Relaxed structures: Ti3SiO8

In Ti3SiO8, one Ti atom in 6 (site 3 of 3) was replaced by V, Hf or Bi. All runs used one cell of 24 atoms, in which the atoms and the lattice relaxed.

Ti3SiO8 (Pm), relaxed in HSE06:
{"group": "Pm", "cell": {"a": 5.767, "b": 3.681, "c": 8.652, "beta": 91.16}, "sites": [["O", "1a", 0.0186, 0, 0.4078], ["O", "1a", 0.2806, 0, 0.732], ["O", "1a", 0.4928, 0, 0.1002], ["O", "1a", 0.7817, 0, 0.7801], ["O", "1b", 0.2403, 0.5, 0.2246], ["O", "1b", 0.4936, 0.5, 0.9411], ["O", "1b", 0.7247, 0.5, 0.2426], ["O", "1b", 0.9689, 0.5, 0.5779], ["Si", "1b", 0.4866, 0.5, 0.1369], ["Ti", "1a", 0.0059, 0, 0.6343], ["Ti", "1a", 0.513, 0, 0.8751], ["Ti", "1b", 0.9932, 0.5, 0.3472]]}

V substituting for Ti (site 3 of 3) in Ti3SiO8 (Pm), 1 in 6, spin-polarized, relaxed in HSE06:
24
Lattice="-5.7693 -3.6804 0.0612 5.7693 -3.6804 -0.0612 -0.0939 -3.6804 8.5789" pbc="T T T"
O 2.864 -3.654 0.844
O -2.906 -3.707 0.905
Si -2.964 -5.521 1.191
Si 2.768 -5.521 1.192
O 1.369 -1.84 1.873
O 1.39 -5.521 2.009
O 4.169 -5.521 2.028
O -1.601 -5.521 2.15
V -0.124 -5.521 3.007
Ti -0.055 -1.84 2.957
O 0.11 -7.366 3.477
O 0.11 -3.675 3.477
O -0.283 -5.521 4.903
O -0.258 -9.201 4.967
Ti -0.028 -7.366 5.422
Ti -0.028 -3.675 5.422
O -4.227 -7.381 6.314
O 1.543 -7.341 6.253
O -1.34 -7.306 6.697
O -1.34 -3.735 6.697
Ti 2.877 -7.372 7.474
Ti -2.892 -7.35 7.536
O 2.809 -5.521 8.016
O -3.089 -5.521 8.137

V substituting for Ti (site 3 of 3) in Ti3SiO8 (Pm), 1 in 6, spin-polarized, relaxed in PBEsol:
24
Lattice="-5.7632 -3.6614 0.07 5.7632 -3.6614 -0.07 -0.1062 -3.6614 8.6537" pbc="T T T"
O 2.855 -3.64 0.848
O -2.908 -3.683 0.918
Si -2.976 -5.492 1.202
Si 2.751 -5.492 1.194
O 1.332 -1.831 1.86
O 1.352 -5.492 2.003
O 4.141 -5.492 2.067
O -1.621 -5.492 2.193
V -0.13 -5.492 3.039
Ti -0.064 -1.831 2.99
O 0.134 -7.319 3.518
O 0.134 -3.665 3.518
O -0.331 -5.492 4.942
O -0.298 -9.154 5.012
Ti -0.029 -7.327 5.469
Ti -0.029 -3.657 5.469
O -4.198 -7.349 6.347
O 1.566 -7.297 6.277
O -1.315 -7.259 6.782
O -1.315 -3.725 6.782
Ti 2.876 -7.336 7.527
Ti -2.887 -7.31 7.597
O 2.799 -5.492 8.083
O -3.111 -5.492 8.209

V substituting for Ti (site 3 of 3) in Ti3SiO8 (Pm), 1 in 6, spin-polarized, relaxed in r2SCAN:
24
Lattice="-5.67 -3.6655 0.0707 5.67 -3.6655 -0.0707 -0.1062 -3.6655 8.5981" pbc="T T T"
O 2.744 -3.641 0.834
O -2.926 -3.69 0.905
Si -3.027 -5.498 1.178
Si 2.606 -5.498 1.167
O 1.141 -1.833 1.716
O 1.153 -5.498 1.845
O 3.905 -5.498 2.159
O -1.773 -5.498 2.282
V -0.228 -5.498 3.026
Ti -0.149 -1.833 2.97
O 0.106 -7.331 3.488
O 0.106 -3.665 3.488
O -0.262 -9.164 5.012
O -0.303 -5.498 4.95
Ti 0.062 -7.335 5.449
Ti 0.062 -3.661 5.449
O 1.722 -7.312 6.115
O -3.948 -7.35 6.186
O -1.103 -7.274 6.88
O -1.103 -3.722 6.88
Ti 2.925 -7.343 7.481
Ti -2.745 -7.319 7.552
O 2.778 -5.498 8.023
O -3.021 -5.498 8.142

Hf substituting for Ti (site 3 of 3) in Ti3SiO8 (Pm), 1 in 6, relaxed in HSE06:
24
Lattice="-5.8497 -3.6956 0.1037 5.8497 -3.6956 -0.1037 -0.1581 -3.6956 8.7865" pbc="T T T"
O 2.937 -3.694 0.786
O -2.913 -3.697 0.889
Si 2.968 -5.543 1.112
Si -3.015 -5.543 1.218
O 1.572 -5.543 1.906
O 1.423 -1.848 1.931
O -1.65 -5.543 2.088
O -1.498 -1.848 2.1
Hf 0.01 -5.543 3.035
Ti 0.008 -1.848 3.061
O 0.225 -7.454 3.665
O 0.225 -3.633 3.665
O -0.416 -9.239 5.075
O -0.313 -5.543 5.134
Ti -0.164 -7.422 5.614
Ti -0.164 -3.665 5.614
O 1.326 -7.474 6.572
O -4.523 -7.308 6.676
O 4.264 -7.349 6.654
O -1.586 -7.433 6.757
Ti 2.791 -7.392 7.636
Ti -3.059 -7.39 7.739
O 2.643 -5.543 8.201
O -2.987 -5.543 8.31

Hf substituting for Ti (site 3 of 3) in Ti3SiO8 (Pm), 1 in 6, relaxed in PBEsol:
24
Lattice="-5.8411 -3.6709 0.1221 5.8411 -3.6709 -0.1221 -0.1841 -3.6709 8.8699" pbc="T T T"
O 2.929 -3.668 0.788
O -2.912 -3.674 0.91
Si 2.949 -5.506 1.117
Si -3.016 -5.506 1.241
O 1.53 -5.506 1.895
O 1.395 -1.835 1.924
O -1.656 -5.506 2.143
O -1.513 -1.835 2.152
Hf 0.008 -5.506 3.075
Ti 0.008 -1.835 3.092
O 0.281 -7.402 3.717
O 0.281 -3.61 3.717
O -0.493 -9.177 5.102
O -0.373 -5.506 5.172
Ti -0.187 -7.375 5.656
Ti -0.187 -3.637 5.656
O 1.311 -7.437 6.617
O 4.247 -7.297 6.71
O -4.53 -7.247 6.739
O -1.595 -7.387 6.832
Ti 2.769 -7.343 7.693
Ti -3.072 -7.341 7.815
O 2.611 -5.506 8.273
O -2.995 -5.506 8.404

Hf substituting for Ti (site 3 of 3) in Ti3SiO8 (Pm), 1 in 6, relaxed in r2SCAN:
24
Lattice="-5.8307 -3.6756 0.1311 5.8307 -3.6756 -0.1311 -0.1974 -3.6756 8.8703" pbc="T T T"
O 2.911 -3.673 0.787
O -2.92 -3.679 0.918
Si 2.925 -5.513 1.109
Si -3.028 -5.513 1.242
O 1.508 -5.513 1.873
O 1.376 -1.838 1.905
O -1.676 -5.513 2.143
O -1.536 -1.838 2.153
Hf -0.006 -5.513 3.068
Ti -0.007 -1.838 3.086
O 0.27 -7.413 3.709
O 0.27 -3.614 3.709
O -0.516 -9.189 5.103
O -0.395 -5.513 5.171
Ti -0.19 -7.386 5.66
Ti -0.19 -3.641 5.66
O 1.336 -7.447 6.575
O -4.495 -7.256 6.706
O 4.276 -7.303 6.76
O -1.554 -7.4 6.891
Ti 2.767 -7.351 7.697
Ti -3.064 -7.351 7.829
O 2.583 -5.513 8.274
O -3.014 -5.513 8.416

Bi substituting for Ti (site 3 of 3) in Ti3SiO8 (Pm), 1 in 6, spin-polarized, relaxed in HSE06:
24
Lattice="-5.7063 -3.6721 0.1521 5.7063 -3.6721 -0.1521 -0.2284 -3.6721 8.9203" pbc="T T T"
O 2.83 -3.662 0.777
O -2.876 -3.683 0.929
Si 2.772 -5.508 1.057
Si -3.121 -5.508 1.269
O 1.168 -5.508 1.324
O 1.053 -1.836 1.699
O 3.935 -5.508 2.222
O -2.094 -5.508 2.543
Bi -0.095 -5.508 2.967
Ti -0.124 -1.836 3.095
O 0.287 -7.456 3.739
O 0.287 -3.56 3.739
O -0.447 -9.18 5.155
O -0.316 -5.508 5.261
Ti -0.093 -7.381 5.721
Ti -0.093 -3.636 5.721
O 1.463 -7.455 6.561
O -4.244 -7.233 6.713
O 4.345 -7.253 6.881
O -1.361 -7.435 7.033
Ti 2.812 -7.337 7.758
Ti -2.894 -7.351 7.91
O 2.557 -5.508 8.335
O -2.783 -5.508 8.484

Bi substituting for Ti (site 3 of 3) in Ti3SiO8 (Pm), 1 in 6, spin-polarized, relaxed in PBEsol:
24
Lattice="-5.6692 -3.6536 0.1532 5.6692 -3.6536 -0.1532 -0.2266 -3.6536 8.9861" pbc="T T T"
O 2.802 -3.638 0.785
O -2.867 -3.669 0.938
Si 2.725 -5.48 1.065
Si -3.13 -5.48 1.275
O 1.102 -5.48 1.283
O 0.986 -1.827 1.683
O 3.858 -5.48 2.275
O -2.154 -5.48 2.608
Bi -0.122 -5.48 2.979
Ti -0.145 -1.827 3.119
O 0.322 -7.426 3.776
O 0.322 -3.534 3.776
O -0.475 -9.134 5.192
O -0.328 -5.48 5.311
Ti -0.068 -7.344 5.758
Ti -0.068 -3.617 5.758
O 1.515 -7.433 6.564
O -4.154 -7.182 6.717
O 4.381 -7.202 6.973
O -1.289 -7.413 7.126
Ti 2.82 -7.298 7.81
Ti -2.849 -7.316 7.964
O 2.514 -5.48 8.388
O -2.746 -5.48 8.556

Bi substituting for Ti (site 3 of 3) in Ti3SiO8 (Pm), 1 in 6, spin-polarized, relaxed in r2SCAN:
24
Lattice="-5.5171 -3.655 0.1679 5.5171 -3.655 -0.1679 -0.244 -3.655 8.9772" pbc="T T T"
O 2.661 -3.642 0.769
O -2.856 -3.668 0.937
Si 2.564 -5.482 1.033
O 0.938 -5.482 1.197
Si -3.117 -5.482 1.261
O 0.846 -1.827 1.624
O 3.607 -5.482 2.311
O -2.157 -5.482 2.596
Bi -0.146 -5.482 2.982
Ti -0.218 -1.827 3.119
O 0.279 -7.436 3.759
O 0.279 -3.529 3.759
O -0.508 -9.137 5.224
O -0.344 -5.482 5.331
Ti -0.035 -7.35 5.767
Ti -0.035 -3.615 5.767
O 1.613 -7.431 6.435
O -3.904 -7.189 6.602
O -1.098 -7.415 7.269
O -1.098 -3.55 7.269
Ti 2.795 -7.297 7.809
Ti -2.722 -7.323 7.977
O 2.425 -5.482 8.368
O -2.698 -5.482 8.564

Bi substituting for Ti (site 3 of 3) in Ti3SiO8 (Pm), 1 in 6, spin-polarized, relaxed in r2SCAN+D3(BJ)-ATM (doubtful: it relaxed to a cell whose proportions differ from the given one's by over 8%):
24
Lattice="-5.1314 -3.6407 0.1556 5.1314 -3.6407 -0.1556 -0.2116 -3.6407 8.8943" pbc="T T T"
O 2.381 -3.627 0.749
O -2.75 -3.654 0.904
Si 2.217 -5.461 0.988
O 0.583 -5.461 1.056
Si -3.052 -5.461 1.2
O 0.5 -1.82 1.485
O 3.05 -5.461 2.42
O -2.245 -5.461 2.639
Bi -0.237 -5.461 2.979
Ti -0.353 -1.82 3.112
O 0.221 -7.421 3.707
O 0.221 -3.501 3.707
O -0.45 -9.102 5.269
O -0.258 -5.461 5.339
Ti 0.121 -7.323 5.728
Ti 0.121 -3.599 5.728
O 1.843 -7.388 6.184
O -3.288 -7.174 6.34
O -0.671 -7.369 7.402
O -0.671 -3.553 7.402
Ti 2.764 -7.262 7.754
Ti -2.367 -7.301 7.91
O 2.281 -5.461 8.261
O -2.5 -5.461 8.469
